Relaxed structures: Ti2TaSn

One point defect at a time was put into Ti2TaSn: Ti vacancy; Ta-on-Ti antisite. The perfect cell has 32 atoms. Its lattice was held, and the atoms relaxed.

Ti2TaSn (P4/mmm), relaxed in PBEsol (Quantum ESPRESSO):
{"group": "P4/mmm", "cell": {"a": 3.393, "c": 6.137}, "sites": [["Sn", "1d", 0.5, 0.5, 0.5], ["Ta", "1c", 0.5, 0.5, 0], ["Ti", "2g", 0, 0, 0.2355]]}

A neutral Ti vacancy in Ti2TaSn (P4/mmm), 32-atom cell, relaxed in r2SCAN (VASP):
{"group": "I4mm", "cell": {"a": 9.682, "c": 12.375}, "sites": [["Sn", "8d", 0, 0.2413, 0.2468], ["Sn", "8d", 0, 0.2536, 0.7506], ["Ta", "8d", 0, 0.2504, 0.5009], ["Ta", "8d", 0, 0.2523, 0.9982], ["Ti", "2a", 0, 0, 0.392], ["Ti", "2a", 0, 0, 0.6231], ["Ti", "2a", 0, 0, 0.8764], ["Ti", "4b", 0, 0.5, 0.1163], ["Ti", "4b", 0, 0.5, 0.3814], ["Ti", "8c", 0.249, 0.249, 0.6197], ["Ti", "8c", 0.2495, 0.2495, 0.8826]]}

A neutral Ti vacancy in Ti2TaSn (P4/mmm), 32-atom cell, relaxed in PBEsol (Quantum ESPRESSO):
{"group": "I4mm", "cell": {"a": 9.596, "c": 12.274}, "sites": [["Sn", "8d", 0, 0.2404, 0.2465], ["Sn", "8d", 0, 0.2537, 0.7506], ["Ta", "8d", 0, 0.2505, 0.5008], ["Ta", "8d", 0, 0.2523, 0.9984], ["Ti", "2a", 0, 0, 0.3932], ["Ti", "2a", 0, 0, 0.6236], ["Ti", "2a", 0, 0, 0.8766], ["Ti", "4b", 0, 0.5, 0.1158], ["Ti", "4b", 0, 0.5, 0.3816], ["Ti", "8c", 0.2489, 0.2489, 0.6193], ["Ti", "8c", 0.2497, 0.2497, 0.8827]]}

A neutral Ta-on-Ti antisite in Ti2TaSn (P4/mmm), 32-atom cell, relaxed in r2SCAN (VASP):
{"group": "I4mm", "cell": {"a": 9.682, "c": 12.375}, "sites": [["Sn", "8d", 0, 0.2495, 0.7496], ["Sn", "8d", 0, 0.2517, 0.2508], ["Ta", "2a", 0, 0, 0.1184], ["Ta", "8d", 0, 0.2498, 0.0003], ["Ta", "8d", 0, 0.25, 0.5], ["Ti", "2a", 0, 0, 0.3795], ["Ti", "2a", 0, 0, 0.6172], ["Ti", "2a", 0, 0, 0.8823], ["Ti", "4b", 0, 0.5, 0.1182], ["Ti", "4b", 0, 0.5, 0.3823], ["Ti", "8c", 0.2498, 0.2498, 0.8816], ["Ti", "8c", 0.2499, 0.2499, 0.6181]]}

A neutral Ta-on-Ti antisite in Ti2TaSn (P4/mmm), 32-atom cell, relaxed in PBEsol (Quantum ESPRESSO):
{"group": "I4mm", "cell": {"a": 9.596, "c": 12.274}, "sites": [["Sn", "8d", 0, 0.2495, 0.7496], ["Sn", "8d", 0, 0.2521, 0.251], ["Ta", "2a", 0, 0, 0.1184], ["Ta", "8d", 0, 0.2499, 0.5], ["Ta", "8d", 0, 0.2501, 0.0002], ["Ti", "2a", 0, 0, 0.3797], ["Ti", "2a", 0, 0, 0.6168], ["Ti", "2a", 0, 0, 0.8824], ["Ti", "4b", 0, 0.5, 0.1178], ["Ti", "4b", 0, 0.5, 0.3827], ["Ti", "8c", 0.2498, 0.2498, 0.8819], ["Ti", "8c", 0.25, 0.25, 0.1177]]}
